Relaxed structures: TaVN2

In TaVN2, every V atom was replaced by Ti, Cr or Mo. Each began in the structure of TaVN2, and the atoms and the lattice relaxed within its symmetry.

TaTiN2 (P-6m2), relaxed in PBEsol (Quantum ESPRESSO):
{"group": "P-6m2", "cell": {"a": 2.903, "c": 5.537}, "sites": [["N", "2i", "2/3", "1/3", 0.2467], ["Ta", "1b", 0, 0, 0.5], ["Ti", "1a", 0, 0, 0]]}

TaCrN2 (P-6m2), spin-polarized, relaxed in PBEsol (Quantum ESPRESSO):
{"group": "P-6m2", "cell": {"a": 2.835, "c": 5.408}, "sites": [["Cr", "1a", 0, 0, 0], ["N", "2i", "2/3", "1/3", 0.2348], ["Ta", "1b", 0, 0, 0.5]]}

TaCrN2 (P-6m2), held on the lattice of TaVN2, spin-polarized, relaxed in PBEsol (Quantum ESPRESSO):
{"group": "P-6m2", "cell": {"a": 2.837, "c": 5.49}, "sites": [["Cr", "1a", 0, 0, 0], ["N", "2i", "2/3", "1/3", 0.2352], ["Ta", "1b", 0, 0, 0.5]]}

TaCrN2 (P-6m2), held on the lattice of TaVN2, spin-polarized, relaxed in PBE (VASP):
{"group": "P-6m2", "cell": {"a": 2.869, "c": 5.545}, "sites": [["Cr", "1a", 0, 0, 0], ["N", "2i", "2/3", "1/3", 0.2364], ["Ta", "1b", 0, 0, 0.5]]}
